Relaxed structures: CdGePAs

The amount of Ag in CdGePAs was varied, by putting it in place of one Cd atom in cells of 32 and 16 atoms. In each cell the atoms and the lattice relaxed.

CdGePAs (Cc), relaxed in r2SCAN+D3(BJ):
{"group": "Cc", "cell": {"a": 8.261, "b": 8.263, "c": 6.833, "beta": 126.52}, "sites": [["As", "4a", 0.352, 0.3625, 0.7511], ["Cd", "4a", 0.4999, 0.3655, 0.5003], ["Ge", "4a", 0.4872, 0.1206, 0.9998], ["P", "4a", 0.3816, 0.1069, 0.2488]]}

Ag substituting for Cd in CdGePAs (Cc), 12.5% Ag, relaxed in r2SCAN:
32
Lattice="-0.0069 8.3144 0.003 -8.251 4.1661 5.4745 8.3721 -4.1621 5.4724" pbc="T T T"
Cd 0.004 1.122 0.014
P -0.055 3.278 1.393
As 0.211 7.164 1.378
Ge 2.213 -1.027 2.774
Cd 2.099 3.072 2.767
Ge -1.946 3.178 2.773
Cd -2.032 7.157 2.774
P 2.059 0.891 4.106
As -1.834 1.139 4.089
P 6.236 5.061 4.084
As -6.018 5.294 4.071
P -2.074 5.038 4.2
As 2.277 5.299 4.203
Ge 0.167 1.002 5.475
Cd 4.214 1.116 5.47
Ge -4.021 5.158 5.478
Ge 4.349 5.154 5.474
Ag 0.023 5.302 5.461
Ge -8.149 9.326 5.477
Cd -4.095 9.436 5.467
As 0.281 3.062 6.748
As 4.432 -1.145 6.84
As -3.902 7.177 6.846
P 0.004 7.392 6.78
P -4.152 3.263 6.862
P 4.191 3.262 6.862
Cd -1.953 3.077 8.172
Ge 2.259 3.156 8.183
Cd 2.139 7.17 8.174
Ge -1.864 7.324 8.184
P 2.116 5.037 9.579
As -1.779 5.322 9.569

Ag substituting for Cd in CdGePAs (Cc), 12.5% Ag, relaxed in PBEsol:
32
Lattice="-0.0057 8.2403 0.0052 -8.1695 4.1292 5.4894 8.2987 -4.1224 5.499" pbc="T T T"
Cd -0.003 1.122 0.009
P -0.034 3.233 1.4
As 0.197 7.122 1.381
Ge 2.196 -1.024 2.784
Cd 2.088 3.03 2.772
Ge -1.926 3.148 2.781
Cd -2.02 7.089 2.773
P 2.055 0.893 4.125
As -1.822 1.107 4.103
P 6.19 5.027 4.111
As -5.966 5.232 4.091
P -2.017 5.009 4.204
As 2.229 5.226 4.21
Ge 0.171 0.997 5.513
Cd 4.171 1.116 5.495
Ge -3.962 5.118 5.493
Ge 4.297 5.112 5.498
Ag 0.023 5.274 5.481
Ge -8.067 9.244 5.496
Cd -4.05 9.363 5.486
As 0.27 3.076 6.773
P 0.033 7.302 6.817
As 4.38 -1.116 6.868
P -4.086 3.226 6.882
P 4.165 3.223 6.891
As -3.862 7.134 6.867
Cd -1.928 3.036 8.203
Ge 2.238 3.129 8.222
Cd 2.126 7.111 8.219
Ge -1.832 7.257 8.223
P 2.123 5.009 9.622
As -1.77 5.252 9.606

Ag substituting for Cd in CdGePAs (Cc), 12.5% Ag, relaxed in r2SCAN+D3(BJ):
32
Lattice="-0.0072 8.2742 0.0031 -8.2122 4.1463 5.442 8.3301 -4.1422 5.4359" pbc="T T T"
Cd 0.005 1.119 0.015
P -0.054 3.263 1.386
As 0.209 7.131 1.369
Cd 2.089 3.058 2.75
Ge 2.202 -1.025 2.757
Ge -1.938 3.162 2.757
Cd -2.021 7.118 2.757
As -5.993 5.265 4.044
P 2.049 0.887 4.079
As -1.827 1.13 4.062
P 6.206 5.037 4.057
P -2.065 5.013 4.177
As 2.264 5.271 4.177
Ge 0.165 0.998 5.441
Cd 4.192 1.113 5.434
Ge -4.005 5.133 5.445
Ge 4.328 5.13 5.438
Ag 0.022 5.279 5.427
Ge -8.111 9.282 5.444
Cd -4.075 9.392 5.433
As 0.276 3.051 6.703
P 0.003 7.356 6.738
As 4.408 -1.137 6.796
P -4.132 3.247 6.82
P 4.17 3.246 6.819
As -3.886 7.145 6.803
Cd -1.944 3.061 8.12
Ge 2.245 3.14 8.13
Cd 2.127 7.133 8.121
Ge -1.857 7.288 8.133
P 2.105 5.012 9.519
As -1.775 5.294 9.508

Ag substituting for Cd in CdGePAs (Cc), 25% Ag, relaxed in r2SCAN:
16
Lattice="0.0791 -4.1367 5.4408 0.0606 4.1532 5.4533 -8.3152 0.0185 -0.0141" pbc="T T T"
P -4.184 -0.895 1.379
Cd -1.998 -1.117 2.712
Ge -6.111 -1.008 2.711
P -6.246 0.899 4.062
As -1.83 1.155 4.062
As -6.048 -2.998 4.151
Ge -3.972 -3.137 5.43
Ge -8.141 1.022 5.42
Cd -4.091 1.127 5.427
Ag 0.036 -2.994 5.461
As -8.023 3.069 6.724
As -3.873 -1.12 6.81
P 0.031 -0.902 6.769
Cd -6.157 -1.068 8.153
Ge -1.845 -0.956 8.161
P -1.961 0.91 9.596

Ag substituting for Cd in CdGePAs (Cc), 25% Ag, relaxed in PBEsol:
16
Lattice="0.078 -4.1029 5.4415 0.0566 4.121 5.4554 -8.2533 0.0214 -0.011" pbc="T T T"
P -4.138 -0.896 1.383
Cd -1.983 -1.118 2.71
Ge -6.067 -1.001 2.714
P -6.188 0.906 4.069
As -1.834 1.127 4.062
As -6.03 -2.99 4.154
Ge -3.944 -3.11 5.427
Ge -8.082 1.02 5.43
Cd -4.065 1.129 5.431
Ag 0.032 -2.957 5.462
As -7.982 3.078 6.723
As -3.858 -1.093 6.81
P 0.046 -0.913 6.773
Cd -6.109 -1.063 8.158
Ge -1.829 -0.946 8.166
P -1.93 0.917 9.604

Ag substituting for Cd in CdGePAs (Cc), 25% Ag, relaxed in r2SCAN+D3(BJ):
16
Lattice="0.0775 -4.1159 5.4051 0.0585 4.133 5.4181 -8.2757 0.0189 -0.0117" pbc="T T T"
P -4.163 -0.891 1.373
Cd -1.986 -1.114 2.694
Ge -6.082 -1.005 2.695
P -6.216 0.895 4.037
As -1.824 1.147 4.034
As -6.024 -2.986 4.125
Ge -3.956 -3.12 5.395
Ag 0.035 -2.976 5.427
Ge -8.104 1.02 5.386
Cd -4.073 1.123 5.391
P 0.03 -0.896 6.726
As -7.988 3.058 6.682
As -3.857 -1.111 6.766
Cd -6.128 -1.063 8.101
Ge -1.839 -0.95 8.109
P -1.954 0.907 9.536
